Relaxed structures: Ga3AlN3As

In Ga3AlN3As, one Al atom in 4 (site 1 of 2) was replaced by Zn, Cd or In. All runs used one cell of 32 atoms, in which the atoms and the lattice relaxed.

Ga3AlN3As (Cm), relaxed in r2SCAN:
{"group": "Cm", "cell": {"a": 22.713, "b": 3.368, "c": 5.805, "beta": 104.34}, "sites": [["Al", "2a", 0.1228, 0, 0.4609], ["Al", "2a", 0.1281, 0.5, 0.9553], ["As", "2a", 0.339, 0.5, 0.5166], ["As", "2a", 0.468, 0.5, 0.3021], ["Ga", "2a", 0.0089, 0, 0.7108], ["Ga", "2a", 0.0169, 0.5, 0.1593], ["Ga", "2a", 0.2314, 0.5, 0.4037], ["Ga", "2a", 0.2439, 0, 0.8988], ["Ga", "2a", 0.3599, 0.5, 0.1496], ["Ga", "2a", 0.3889, 0, 0.7584], ["N", "2a", 0.0996, 0, 0.7739], ["N", "2a", 0.1052, 0.5, 0.266], ["N", "2a", 0.2078, 0, 0.5469], ["N", "2a", 0.2146, 0.5, 0.0387], ["N", "2a", 0.335, 0, 0.9857], ["N", "2a", 0.4798, 0, 0.8234]]}

Ga3AlN3As (started in Cm), relaxed in PBEsol (doubtful: it relaxed to a cell whose proportions differ from the given one's by over 8%):
32
Lattice="-0.0002 6.6959 -0.0001 1.4608 -3.3479 -5.6276 -11.3813 -1.6737 -0.0862" pbc="T T T"
N -5.087 -3.348 -5.459
N -5.087 0 -5.459
Ga -9.762 -3.348 -4.8
Ga -9.762 0 -4.8
Ga -1.953 0.001 -4.832
Ga -1.954 3.348 -4.832
N -7.912 -3.348 -4.198
N -7.912 0 -4.198
As 0.266 0 -3.914
As 0.266 3.348 -3.914
Ga -5.25 0 -3.413
Ga -5.25 3.348 -3.413
Al -7.804 -1.674 -3.099
Al -7.804 1.674 -3.099
As -2.958 -0.001 -2.761
As -2.959 3.347 -2.762
N -5.991 -1.674 -2.603
N -5.991 1.674 -2.603
Ga -10.747 -1.674 -1.697
Ga -10.747 1.674 -1.697
Ga -2.152 1.674 -1.363
Ga -2.152 5.021 -1.363
N -8.783 -1.674 -1.343
N -8.783 1.674 -1.343
N -0.198 1.674 -0.978
N -0.198 5.022 -0.978
Ga -5.686 1.674 -0.624
Ga -5.687 5.022 -0.624
Al -8.397 0 -0.317
Al -8.397 3.348 -0.317
N -3.736 1.674 -0.134
N -3.737 5.022 -0.134

Zn substituting for Al (site 1 of 2) in Ga3AlN3As (Cm), 1 in 4, relaxed in r2SCAN:
32
Lattice="-0.0003 6.5982 -0.0002 1.471 -3.299 -5.6784 -11.4523 -1.649 -0.0851" pbc="T T T"
N -5.133 -3.3 -5.502
N -4.989 0.001 -5.457
Ga -9.79 -3.292 -4.865
Ga -9.754 -0.005 -4.866
Ga -1.999 -0.001 -4.861
Ga -1.96 3.3 -4.856
N -7.973 -3.298 -4.235
N -8.013 0 -4.124
As 0.239 0.009 -3.957
As 0.26 3.29 -3.952
Ga -5.321 0 -3.474
Ga -5.327 3.3 -3.458
Al -7.861 -1.626 -3.089
Al -7.861 1.626 -3.091
As -3.007 -0.006 -2.786
As -3.009 3.305 -2.801
N -6.034 -1.651 -2.611
N -6.033 1.652 -2.613
Ga -10.777 -1.636 -1.732
Ga -10.772 1.638 -1.727
N -8.866 -1.556 -1.423
N -8.862 1.557 -1.422
Ga -2.161 1.649 -1.349
Ga -2.136 4.949 -1.343
N -0.225 1.651 -0.984
N -0.186 4.947 -0.988
Ga -5.731 1.657 -0.621
Ga -5.727 4.942 -0.622
Al -8.458 0 -0.35
Zn -8.43 3.301 -0.345
N -3.74 1.642 -0.141
N -3.73 4.955 -0.142

Zn substituting for Al (site 1 of 2) in Ga3AlN3As (Cm), 1 in 4, relaxed in PBEsol (doubtful: it relaxed to a cell whose proportions differ from the given one's by over 8%):
32
Lattice="-0.0003 6.5812 -0.0002 1.4631 -3.2905 -5.6734 -11.4559 -1.6447 -0.1019" pbc="T T T"
N -5.136 -3.291 -5.507
N -4.998 0.001 -5.465
Ga -9.799 -3.282 -4.865
Ga -9.758 -0.007 -4.87
Ga -2.022 -0.001 -4.873
Ga -1.978 3.292 -4.867
N -7.976 -3.289 -4.243
N -8.009 -0.001 -4.142
As 0.212 0.012 -3.947
As 0.238 3.279 -3.942
Ga -5.335 0 -3.488
Ga -5.333 3.292 -3.469
Al -7.872 -1.626 -3.101
Al -7.872 1.626 -3.102
As -3.018 -0.007 -2.789
As -3.014 3.297 -2.802
N -6.039 -1.647 -2.621
N -6.039 1.648 -2.623
Ga -10.779 -1.633 -1.738
Ga -10.775 1.634 -1.734
N -8.869 -1.56 -1.43
N -8.865 1.561 -1.428
Ga -2.147 1.644 -1.347
Ga -2.123 4.938 -1.34
N -0.219 1.647 -0.973
N -0.183 4.934 -0.98
Ga -5.732 1.651 -0.638
Ga -5.728 4.93 -0.638
Al -8.46 0 -0.358
Zn -8.429 3.292 -0.356
N -3.745 1.638 -0.163
N -3.736 4.943 -0.163

Cd substituting for Al (site 1 of 2) in Ga3AlN3As (Cm), 1 in 4, relaxed in r2SCAN:
32
Lattice="-0.0012 6.644 -0.0009 1.477 -3.3215 -5.7099 -11.5047 -1.6589 -0.0878" pbc="T T T"
N -5.163 -3.322 -5.545
N -4.833 0.004 -5.427
Ga -9.831 -3.304 -4.9
Ga -9.847 -0.012 -4.88
Ga -2.062 -0.001 -4.898
Ga -1.96 3.324 -4.872
N -8.009 -3.318 -4.269
N -8.128 0 -4.088
As 0.205 -0.01 -3.996
As 0.255 3.334 -3.981
Ga -5.365 3.324 -3.485
Ga -5.287 0.001 -3.448
Al -7.905 -1.619 -3.111
Al -7.905 1.621 -3.114
As -2.983 -0.008 -2.775
As -3.032 3.329 -2.816
N -6.064 -1.659 -2.628
N -6.064 1.661 -2.632
Ga -10.857 -1.63 -1.765
Ga -10.844 1.636 -1.754
N -8.949 -1.483 -1.504
N -8.938 1.488 -1.499
Ga -2.178 1.673 -1.346
Ga -2.136 4.972 -1.342
N -0.242 1.667 -0.987
N -0.178 4.978 -0.988
Ga -5.725 1.656 -0.626
Ga -5.717 4.99 -0.626
Al -8.504 0 -0.383
Cd -8.463 3.328 -0.341
N -3.749 1.642 -0.138
N -3.728 5 -0.14

Cd substituting for Al (site 1 of 2) in Ga3AlN3As (Cm), 1 in 4, relaxed in PBEsol (doubtful: it relaxed to a cell whose proportions differ from the given one's by over 8%):
32
Lattice="-0.0013 6.6242 -0.0009 1.4696 -3.3116 -5.7043 -11.5075 -1.6538 -0.1033" pbc="T T T"
N -5.166 -3.312 -5.549
N -4.837 0.004 -5.431
Ga -9.838 -3.29 -4.899
Ga -9.851 -0.017 -4.881
Ga -2.092 -0.001 -4.911
Ga -1.976 3.315 -4.882
N -8.01 -3.308 -4.275
N -8.125 -0.001 -4.103
As 0.174 -0.01 -3.985
As 0.236 3.323 -3.971
Ga -5.3 0.001 -3.46
Ga -5.369 3.315 -3.496
Al -7.913 -1.621 -3.122
Al -7.915 1.624 -3.126
As -2.991 -0.008 -2.776
As -3.037 3.32 -2.817
N -6.068 -1.654 -2.636
N -6.069 1.657 -2.641
Ga -10.859 -1.628 -1.77
Ga -10.845 1.633 -1.759
N -8.952 -1.486 -1.509
N -8.94 1.492 -1.504
Ga -2.164 1.669 -1.342
Ga -2.122 4.956 -1.338
N -0.236 1.662 -0.977
N -0.175 4.963 -0.979
Ga -5.728 1.649 -0.644
Ga -5.719 4.978 -0.643
Al -8.506 0 -0.388
Cd -8.456 3.319 -0.349
N -3.755 1.637 -0.159
N -3.734 4.987 -0.161

In substituting for Al (site 1 of 2) in Ga3AlN3As (Cm), 1 in 4, relaxed in r2SCAN:
32
Lattice="-0.0004 6.7924 -0.0002 1.4754 -3.3961 -5.6565 -11.4335 -1.6974 -0.0711" pbc="T T T"
N -5.113 -3.398 -5.483
N -4.909 0.002 -5.407
Ga -9.798 -3.389 -4.83
Ga -9.859 -0.005 -4.806
Ga -1.978 -0.002 -4.835
Ga -1.937 3.397 -4.815
N -7.945 -3.394 -4.212
N -8.053 0 -4.085
As 0.265 -0.021 -3.975
As 0.289 3.418 -3.966
Ga -5.204 -0.001 -3.36
Ga -5.277 3.398 -3.416
Al -7.835 -1.664 -3.098
Al -7.834 1.666 -3.099
As -2.982 3.4 -2.756
As -2.924 -0.003 -2.73
N -6.015 -1.696 -2.598
N -6.013 1.696 -2.6
Ga -10.844 -1.667 -1.737
Ga -10.833 1.669 -1.732
N -8.878 -1.553 -1.438
N -8.87 1.556 -1.435
Ga -2.199 1.712 -1.371
Ga -2.162 5.081 -1.375
N -0.235 1.703 -0.998
N -0.171 5.09 -0.996
Ga -5.666 1.683 -0.604
Ga -5.657 5.109 -0.604
Al -8.442 0 -0.335
In -8.447 3.399 -0.342
N -3.74 1.687 -0.095
N -3.72 5.104 -0.099

In substituting for Al (site 1 of 2) in Ga3AlN3As (Cm), 1 in 4, relaxed in PBEsol (doubtful: it relaxed to a cell whose proportions differ from the given one's by over 8%):
32
Lattice="-0.0008 6.7475 -0.0005 1.4683 -3.3735 -5.6677 -11.4604 -1.6854 -0.0929" pbc="T T T"
N -5.131 -3.374 -5.507
N -4.922 0.003 -5.427
Ga -2.005 0 -4.873
Ga -1.956 3.376 -4.851
Ga -9.82 -3.363 -4.849
Ga -9.884 -0.009 -4.824
N -7.966 -3.371 -4.237
N -8.078 0 -4.113
As 0.227 -0.025 -3.965
As 0.261 3.396 -3.958
Ga -5.232 0 -3.387
Ga -5.304 3.376 -3.445
Al -7.863 -1.659 -3.121
Al -7.864 1.662 -3.123
As -2.939 -0.004 -2.755
As -2.995 3.379 -2.782
N -6.035 -1.685 -2.618
N -6.035 1.687 -2.621
Ga -10.865 -1.659 -1.745
Ga -10.853 1.662 -1.741
N -8.903 -1.546 -1.459
N -8.894 1.55 -1.457
Ga -2.184 1.701 -1.364
Ga -2.146 5.047 -1.366
N -0.234 1.692 -0.982
N -0.173 5.056 -0.98
Ga -5.686 1.672 -0.627
Ga -5.677 5.078 -0.627
Al -8.459 0.001 -0.352
In -8.456 3.377 -0.351
N -3.75 1.676 -0.128
N -3.73 5.072 -0.132
